Relaxed structures: InAlPAs

One point defect at a time was put into InAlPAs: Al vacancy; In vacancy. The perfect cell has 36 atoms. Its lattice was held, and the atoms relaxed.

A neutral Al vacancy in InAlPAs (P3m1), 36-atom cell, relaxed in PBE:
{"group": "R3m", "cell": {"a": 12.324, "c": 20.413}, "sites": [["Al", "3a", 0, 0, 0.1081], ["Al", "3a", 0, 0, 0.4437], ["Al", "18c", 0.0005, 0.3326, 0.4411], ["As", "3a", 0, 0, 0.2303], ["As", "3a", 0, 0, 0.5662], ["As", "3a", 0, 0, 0.8644], ["As", "18c", 0.0016, 0.3338, 0.5636], ["In", "9b", 0.2021, 0.101, 0.9456], ["In", "9b", 0.2215, 0.443, 0.2883], ["In", "9b", 0.2219, 0.4438, 0.95], ["P", "9b", 0.2182, 0.4364, 0.412], ["P", "9b", 0.2209, 0.1104, 0.0734], ["P", "9b", 0.2215, 0.1108, 0.4096]]}

A neutral In vacancy in InAlPAs (P3m1), 36-atom cell, spin-polarized, relaxed in PBE:
{"group": "R3m", "cell": {"a": 12.324, "c": 20.413}, "sites": [["Al", "9b", 0.1075, 0.2151, 0.3306], ["Al", "9b", 0.1097, 0.5548, 0.3289], ["Al", "9b", 0.1098, 0.2196, 0.9993], ["As", "9b", 0.0876, 0.1752, 0.1213], ["As", "9b", 0.1088, 0.5544, 0.1202], ["As", "9b", 0.109, 0.5545, 0.4506], ["In", "3a", 0, 0, 0.5036], ["In", "3a", 0, 0, 0.8366], ["In", "18c", 0.0024, 0.3231, 0.1698], ["P", "3a", 0, 0, 0.2943], ["P", "3a", 0, 0, 0.6305], ["P", "3a", 0, 0, 0.9612], ["P", "18c", 0.0021, 0.3347, 0.9641]]}
